Relaxed structures: TaZn3

In TaZn3, one Ta atom in 12 (site 2 of 2) was replaced by Mn or Nb. All runs used one cell of 48 atoms, in which the atoms and the lattice relaxed.

TaZn3 (P63/mmc), relaxed in r2SCAN+rVV10:
{"group": "P6_3/mmc", "cell": {"a": 5.489, "c": 8.892}, "sites": [["Ta", "2a", 0, 0, 0], ["Ta", "2c", "1/3", "2/3", 0.25], ["Zn", "6g", 0, 0.5, 0], ["Zn", "6h", 0.171, 0.3421, 0.75]]}

TaZn3 (P63/mmc), relaxed in HSE06:
{"group": "P6_3/mmc", "cell": {"a": 5.551, "c": 9.005}, "sites": [["Ta", "2a", 0, 0, 0], ["Ta", "2c", "1/3", "2/3", 0.25], ["Zn", "6g", 0, 0.5, 0], ["Zn", "6h", 0.17, 0.3401, 0.75]]}

Mn substituting for Ta (site 2 of 2) in TaZn3 (P63/mmc), 1 in 12, spin-polarized, relaxed in r2SCAN:
{"group": "P-62m", "cell": {"a": 9.543, "c": 8.895}, "sites": [["Mn", "1b", 0, 0, 0.5], ["Ta", "2d", "1/3", "2/3", 0.5], ["Ta", "3f", 0, 0.3335, 0], ["Ta", "6i", 0, 0.664, 0.2462], ["Zn", "3f", 0, 0.8391, 0], ["Zn", "3g", 0, 0.4934, 0.5], ["Zn", "6i", 0, 0.1649, 0.2546], ["Zn", "6j", 0.1724, 0.667, 0], ["Zn", "6k", 0.1641, 0.8343, 0.5], ["Zn", "12l", 0.1663, 0.4982, 0.2511]]}

Mn substituting for Ta (site 2 of 2) in TaZn3 (P63/mmc), 1 in 12, spin-polarized, relaxed in PBEsol:
{"group": "P-62m", "cell": {"a": 9.488, "c": 8.832}, "sites": [["Mn", "1a", 0, 0, 0], ["Ta", "2c", "1/3", "2/3", 0], ["Ta", "3g", 0, 0.6674, 0.5], ["Ta", "6i", 0, 0.3362, 0.2535], ["Zn", "3f", 0, 0.5065, 0], ["Zn", "3g", 0, 0.161, 0.5], ["Zn", "6i", 0, 0.8365, 0.2445], ["Zn", "6j", 0.1636, 0.3274, 0], ["Zn", "6k", 0.1723, 0.5057, 0.5], ["Zn", "12l", 0.1662, 0.6683, 0.2487]]}

Mn substituting for Ta (site 2 of 2) in TaZn3 (P63/mmc), 1 in 12, spin-polarized, relaxed in r2SCAN+rVV10:
{"group": "P-62m", "cell": {"a": 9.506, "c": 8.859}, "sites": [["Mn", "1b", 0, 0, 0.5], ["Ta", "2d", "1/3", "2/3", 0.5], ["Ta", "3f", 0, 0.3333, 0], ["Ta", "6i", 0, 0.664, 0.2462], ["Zn", "3f", 0, 0.8393, 0], ["Zn", "3g", 0, 0.4933, 0.5], ["Zn", "6i", 0, 0.1647, 0.2547], ["Zn", "6j", 0.1726, 0.6669, 0], ["Zn", "6k", 0.1642, 0.8348, 0.5], ["Zn", "12l", 0.1663, 0.4982, 0.2511]]}

Nb substituting for Ta (site 2 of 2) in TaZn3 (P63/mmc), 1 in 12, relaxed in r2SCAN:
{"group": "P-62m", "cell": {"a": 9.544, "c": 8.932}, "sites": [["Nb", "1b", 0, 0, 0.5], ["Ta", "2d", "1/3", "2/3", 0.5], ["Ta", "3f", 0, 0.3335, 0], ["Ta", "6i", 0, 0.6667, 0.25], ["Zn", "3f", 0, 0.8374, 0], ["Zn", "3g", 0, 0.496, 0.5], ["Zn", "6i", 0, 0.1669, 0.2497], ["Zn", "6j", 0.1709, 0.6668, 0], ["Zn", "6k", 0.1628, 0.3336, 0.5], ["Zn", "12l", 0.1667, 0.5001, 0.25]]}

Nb substituting for Ta (site 2 of 2) in TaZn3 (P63/mmc), 1 in 12, relaxed in PBEsol:
{"group": "P-62m", "cell": {"a": 9.499, "c": 8.885}, "sites": [["Nb", "1b", 0, 0, 0.5], ["Ta", "2d", "1/3", "2/3", 0.5], ["Ta", "3f", 0, 0.3335, 0], ["Ta", "6i", 0, 0.6667, 0.25], ["Zn", "3f", 0, 0.8374, 0], ["Zn", "3g", 0, 0.4959, 0.5], ["Zn", "6i", 0, 0.1668, 0.2498], ["Zn", "6j", 0.1708, 0.6667, 0], ["Zn", "6k", 0.1627, 0.3335, 0.5], ["Zn", "12l", 0.1667, 0.5, 0.25]]}

Nb substituting for Ta (site 2 of 2) in TaZn3 (P63/mmc), 1 in 12, relaxed in r2SCAN+rVV10:
{"group": "P-62m", "cell": {"a": 9.509, "c": 8.896}, "sites": [["Nb", "1b", 0, 0, 0.5], ["Ta", "2d", "1/3", "2/3", 0.5], ["Ta", "3f", 0, 0.3335, 0], ["Ta", "6i", 0, 0.6667, 0.2499], ["Zn", "3f", 0, 0.8376, 0], ["Zn", "3g", 0, 0.4957, 0.5], ["Zn", "6i", 0, 0.1669, 0.2497], ["Zn", "6j", 0.1711, 0.6668, 0], ["Zn", "6k", 0.1625, 0.3336, 0.5], ["Zn", "12l", 0.1667, 0.5001, 0.25]]}

Nb substituting for Ta (site 2 of 2) in TaZn3 (P63/mmc), 1 in 12, relaxed in HSE06:
{"group": "P-62m", "cell": {"a": 9.615, "c": 9.007}, "sites": [["Nb", "1a", 0, 0, 0], ["Ta", "2c", "1/3", "2/3", 0], ["Ta", "3g", 0, 0.6664, 0.5], ["Ta", "6i", 0, 0.3334, 0.2501], ["Zn", "3f", 0, 0.5034, 0], ["Zn", "3g", 0, 0.1634, 0.5], ["Zn", "6i", 0, 0.8332, 0.2501], ["Zn", "6j", 0.1634, 0.8302, 0], ["Zn", "6k", 0.1702, 0.5034, 0.5], ["Zn", "12l", 0.1667, 0.6667, 0.25]]}
